Crystal record: LaLu3O4Cl4 (I4mm)

LaLu3O4Cl4 was derived from LaOCl (P4/nmm) by replacing 75% of the La by Lu in an ordered pattern.

The geometry is from PBE (VASP, 520 eV cutoff) under symmetry constraints. Single-point runs followed with r2SCAN (VASP). Values from the machine-learned potential SevenNet-l3i5 follow a separate relaxation.

Computing times, on virtual CPUs of a shared server
Method | k-points | Work | Runs | Total CPU time
PBE (VASP) | 5×5×5 | 5 cells of 12 atoms, relaxed, with phonons and permittivity | 122 | 49 h
r2SCAN (VASP) | 5×5×5 | 5 cells of 12 atoms, fixed geometry | 9 | 1.8 h
SevenNet-l3i5 | n/a | 5 cells of 12 atoms, relaxed, some with phonons and elastic constants | 161 | 2.9 min
This crystal was computed as one of a series. A total includes any relaxation, mostly from another method's geometry, and further runs for band edges, spin states, other properties or references, whose cells and meshes can differ.

The cell's proportions changed by 22% as it relaxed. A machine-learned potential finds that this structure, once disturbed, distorts and gains at least 32 meV per atom. Relaxed with PBE (GPAW) in place of PBE (VASP), this cell has proportions that differ by 15%, so its geometry is uncertain.

data_LaLu3O4Cl4
_symmetry_space_group_name_H-M 'I4mm'
_symmetry_Int_Tables_number 107
_cell_length_a 5.427
_cell_length_b 5.427
_cell_length_c 15.841
_cell_angle_alpha 90
_cell_angle_beta 90
_cell_angle_gamma 90
loop_
_atom_site_label
_atom_site_fract_x
_atom_site_fract_y
_atom_site_fract_z
O1 0.2464 0.2464 0.2475
Cl1 0 0 0.0819
Cl2 0 0 0.5856
Cl3 0 0.5 0.4179
Lu1 0 0.5 0.1785
La1 0 0 0.8339
Lu2 0 0 0.3157

La has 4 Cl at 3.02 and 4 O at 2.38 Å.

Property | Method and value
Band gap (eV) | PBE gives 4.33, r2SCAN gives 4.96
Formation energy (eV/atom) | PBE gives −2.999, SevenNet-l3i5 gives −3.086
Volume per atom (Å³) | PBE gives 19.44, SevenNet-l3i5 gives 17.55
Bulk modulus (GPa) | SevenNet-l3i5 gives 51
Mean electronic permittivity | PBE gives 3.87

In PBE the valence edge is mainly O p. In GPAW, PBE gives a volume per atom of 17.74 Å³.

At 0 K, PBE finds a vibration that is very soft or unstable.